Relaxed structures: Sc4C3

In Sc4C3, one Sc atom in 16 was replaced by Cd or Pb. All runs used one cell of 28 atoms, in which the atoms and the lattice relaxed.

Cd substituting for Sc in Sc4C3 (I-43d), 1 in 16, relaxed in r2SCAN:
{"group": "R3", "cell": {"a": 10.17, "c": 12.555}, "sites": [["C", "9b", 0.1528, 0.7075, 0.461], ["C", "9b", 0.1571, 0.4494, 0.2009], ["C", "9b", 0.1681, 0.4586, 0.7076], ["C", "9b", 0.1683, 0.7089, 0.9581], ["Cd", "3a", 0, 0, 0.71], ["Sc", "3a", 0, 0, 0.2012], ["Sc", "3a", 0, 0, 0.4551], ["Sc", "3a", 0, 0, 0.9506], ["Sc", "9b", 0.031, 0.4648, 0.5169], ["Sc", "9b", 0.033, 0.467, 0.0169], ["Sc", "9b", 0.0342, 0.5697, 0.7649], ["Sc", "9b", 0.0382, 0.567, 0.2682]]}

Cd substituting for Sc in Sc4C3 (I-43d), 1 in 16, relaxed in PBEsol:
{"group": "R3", "cell": {"a": 10.066, "c": 12.438}, "sites": [["C", "9b", 0.154, 0.7081, 0.4614], ["C", "9b", 0.1564, 0.4488, 0.2004], ["C", "9b", 0.168, 0.4584, 0.7077], ["C", "9b", 0.1682, 0.7089, 0.9582], ["Cd", "3a", 0, 0, 0.7087], ["Sc", "3a", 0, 0, 0.1994], ["Sc", "3a", 0, 0, 0.4534], ["Sc", "3a", 0, 0, 0.9487], ["Sc", "9b", 0.0325, 0.4637, 0.5176], ["Sc", "9b", 0.0338, 0.4654, 0.0173], ["Sc", "9b", 0.0355, 0.5722, 0.7655], ["Sc", "9b", 0.0393, 0.5692, 0.2686]]}

Pb substituting for Sc in Sc4C3 (I-43d), 1 in 16, spin-polarized, relaxed in r2SCAN:
{"group": "R3", "cell": {"a": 10.215, "c": 12.661}, "sites": [["C", "9b", 0.1484, 0.4437, 0.1973], ["C", "9b", 0.1554, 0.7076, 0.4619], ["C", "9b", 0.1683, 0.4579, 0.7073], ["C", "9b", 0.1694, 0.7099, 0.9592], ["Pb", "3a", 0, 0, 0.7073], ["Sc", "3a", 0, 0, 0.2048], ["Sc", "3a", 0, 0, 0.4604], ["Sc", "3a", 0, 0, 0.9551], ["Sc", "9b", 0.0277, 0.4629, 0.5168], ["Sc", "9b", 0.033, 0.5621, 0.2677], ["Sc", "9b", 0.0338, 0.5679, 0.7641], ["Sc", "9b", 0.0362, 0.4686, 0.0165]]}

Pb substituting for Sc in Sc4C3 (I-43d), 1 in 16, spin-polarized, relaxed in PBEsol:
{"group": "R3", "cell": {"a": 10.108, "c": 12.533}, "sites": [["C", "9b", 0.1467, 0.4421, 0.1964], ["C", "9b", 0.1556, 0.7078, 0.4626], ["C", "9b", 0.1686, 0.4579, 0.7073], ["C", "9b", 0.1702, 0.7103, 0.9596], ["Pb", "3a", 0, 0, 0.7045], ["Sc", "3a", 0, 0, 0.2021], ["Sc", "3a", 0, 0, 0.4578], ["Sc", "3a", 0, 0, 0.9521], ["Sc", "9b", 0.0297, 0.4615, 0.5177], ["Sc", "9b", 0.0349, 0.5654, 0.2685], ["Sc", "9b", 0.0354, 0.5712, 0.7651], ["Sc", "9b", 0.0377, 0.4668, 0.0174]]}

Pb substituting for Sc in Sc4C3 (I-43d), 1 in 16, spin-polarized, relaxed in HSE06:
{"group": "R3", "cell": {"a": 10.193, "c": 12.647}, "sites": [["C", "9b", 0.1492, 0.4442, 0.1979], ["C", "9b", 0.1569, 0.7084, 0.4618], ["C", "9b", 0.1686, 0.4576, 0.7075], ["C", "9b", 0.1694, 0.7102, 0.9592], ["Pb", "3a", 0, 0, 0.7077], ["Sc", "3a", 0, 0, 0.2052], ["Sc", "3a", 0, 0, 0.4608], ["Sc", "3a", 0, 0, 0.9555], ["Sc", "9b", 0.0282, 0.4635, 0.5165], ["Sc", "9b", 0.033, 0.5622, 0.2673], ["Sc", "9b", 0.0338, 0.5671, 0.764], ["Sc", "9b", 0.0365, 0.469, 0.0162]]}
